Orthorhombic Nb5MoN6 from first principles

The starting structure is that of NbN (P6_3/mmc), with 1/6 of the Nb replaced by Mo in one ordered arrangement.

PBE: plane-wave DFT (Quantum ESPRESSO), gave the structure
PET-OMAD-S: machine-learned potential, relaxed for itself

Computing times, on virtual CPUs of a shared server
Method | k-points | One run
PBE (Quantum ESPRESSO) | 10×5×10 | 5.9 min on 8 CPUs
r2SCAN (VASP) | 10×5×10 | not given
PET-OMAD-S | n/a | under 1 s on 1 CPU
One run is the wall time to compute the 12-atom cell from scratch, at fixed geometry with those k-points, plus any analysis of its bands, orbitals and charges, which differs between methods.

The density of states is a broadened average over interpolated bands, and can be 20% or more from the value at the Fermi level itself.

Property | PBE | PET-OMAD-S
Formation energy (eV/atom) | −0.991 | −1.179
Volume per atom (Å³) | 10.61 | 10.33
Bulk modulus (GPa) | n/a | 302
Density of states within 0.4 eV of E_F (states/eV per atom) | 0.22 | n/a

It has no band gap in PBE, and the states at the Fermi level are mainly Nb d and Mo d.

At 0 K, PET-OMAD-S finds no imaginary vibration in a supercell of 24 atoms.

The crystal is orthorhombic (Amm2). Its primitive cell in POSCAR format:
Nb5MoN6
1.0
-2.9685 0 0
0 5.5629 0
1.4842 0 -7.709
N Nb Mo
6 5 1
Direct
0 0.248 0
0 0.752 0
0.3317 0.2478 0.6633
0.3317 0.7522 0.6633
0.6681 0.246 0.3361
0.6681 0.754 0.3361
0.4447 0.5 0.8893
0.888 0 0.7759
0.778 0.5 0.5559
0.1107 0.5 0.2214
0.557 0 0.1141
0.2222 0 0.4445